K7NaO4 (P-43m)

K7NaO4 was built from Na2O (Fm-3m) by replacing 87.5% of the Na by K in an ordered pattern.

PBEsol: plane-wave DFT (VASP), gave the structure
PET-OMAD-S: machine-learned potential, relaxed for itself
PBE: plane-wave DFT (GPAW), relaxed for itself

Computing times, on virtual CPUs of a shared server
Method | k-points | One run
PBEsol (VASP) | 4×4×4 | not given
PBE (GPAW) | 4×4×4 | 3.3 min on 2 CPUs
PET-OMAD-S | n/a | under 1 s on 1 CPU
One run is the wall time to compute the 12-atom cell from scratch, at fixed geometry with those k-points, plus any analysis of its bands, orbitals and charges, which differs between methods.

A machine-learned potential finds that this structure, once disturbed, distorts and gains at least 12 meV per atom.

The crystal is cubic (P-43m). Its primitive cell in POSCAR format:
K7NaO4
1.0
-6.2644 0 0
0 0 6.2644
0 6.2644 0
O K Na
4 7 1
Direct
0.9943 0.0057 0.9943
0.9943 0.4943 0.5057
0.5057 0.0057 0.5057
0.5057 0.4943 0.9943
0.75 0.25 0.25
0.75 0.75 0.75
0.25 0.25 0.75
0.25 0.75 0.25
0.25 0.75 0.75
0.25 0.25 0.25
0.75 0.75 0.25
0.75 0.25 0.75

Property | Method and value
Band gap (eV) | PBEsol gives 1.75, PBE gives 1.65
Formation energy (eV/atom) | PBEsol gives −1.079, PBE gives −1.008
Volume per atom (Å³) | PBEsol gives 20.49, PET-OMAD-S gives 20.36, PBE gives 21.69
Harmonic-mean electron mass (m_e) | PBEsol gives 0.387, PBE gives 0.389
Harmonic-mean hole mass (m_e) | PBEsol gives 3.99, PBE gives 4.38
Long-wavelength refractive index | PBEsol gives 1.80

In PBEsol the gap is direct in this ordered cell; the valence edge is mainly O p; the conduction edge is mainly K s and O s.

At 0 K, PBEsol finds it unstable, with imaginary vibration at the zone centre (down to 31i cm⁻¹).